Relaxed structures: ZrTe5

In ZrTe5, one Zr atom in 6 was replaced by Mo or W. All runs used one cell of 36 atoms, in which the atoms and the lattice relaxed.

ZrTe5 (Cmcm), relaxed in rev-vdW-DF2 (VASP):
{"group": "Cmcm", "cell": {"a": 4.012, "b": 14.619, "c": 13.681}, "sites": [["Te", "4c", 0, 0.3362, 0.25], ["Te", "8f", 0, 0.0687, 0.1474], ["Te", "8f", 0, 0.2091, 0.5658], ["Zr", "4c", 0, 0.3176, 0.75]]}

Mo substituting for Zr in ZrTe5 (Cmcm), 1 in 6, relaxed in rev-vdW-DF2 (VASP):
{"group": "Amm2", "cell": {"a": 13.746, "b": 11.856, "c": 14.575}, "sites": [["Mo", "2b", 0.5, 0, 0.9736], ["Te", "2a", 0, 0, 0.0076], ["Te", "2b", 0.5, 0, 0.3271], ["Te", "4c", 0.102, 0, 0.7371], ["Te", "4c", 0.1836, 0, 0.4604], ["Te", "4c", 0.3212, 0, 0.8768], ["Te", "4c", 0.398, 0, 0.5962], ["Te", "4d", 0, 0.1674, 0.5068], ["Te", "4e", 0.5, 0.1619, 0.829], ["Te", "8f", 0.1024, 0.1671, 0.2381], ["Te", "8f", 0.1842, 0.1674, 0.9618], ["Te", "8f", 0.3163, 0.1664, 0.3737], ["Te", "8f", 0.3999, 0.1561, 0.0915], ["Zr", "2a", 0, 0, 0.3523], ["Zr", "4d", 0, 0.1661, 0.8531], ["Zr", "4e", 0.5, 0.1691, 0.48]]}

W substituting for Zr in ZrTe5 (Cmcm), 1 in 6, spin-polarized, relaxed in rev-vdW-DF2 (VASP):
{"group": "Amm2", "cell": {"a": 13.771, "b": 11.85, "c": 14.549}, "sites": [["Te", "2a", 0, 0, 0.0089], ["Te", "2b", 0.5, 0, 0.3256], ["Te", "4c", 0.102, 0, 0.7379], ["Te", "4c", 0.1833, 0, 0.4608], ["Te", "4c", 0.3206, 0, 0.8766], ["Te", "4c", 0.3978, 0, 0.5958], ["Te", "4d", 0, 0.1666, 0.508], ["Te", "4e", 0.5, 0.1622, 0.8288], ["Te", "8f", 0.1022, 0.1673, 0.2387], ["Te", "8f", 0.1837, 0.1677, 0.9629], ["Te", "8f", 0.3159, 0.1662, 0.3729], ["Te", "8f", 0.3994, 0.1565, 0.0897], ["W", "2b", 0.5, 0, 0.9737], ["Zr", "2a", 0, 0, 0.353], ["Zr", "4d", 0, 0.1661, 0.8541], ["Zr", "4e", 0.5, 0.1674, 0.4792]]}
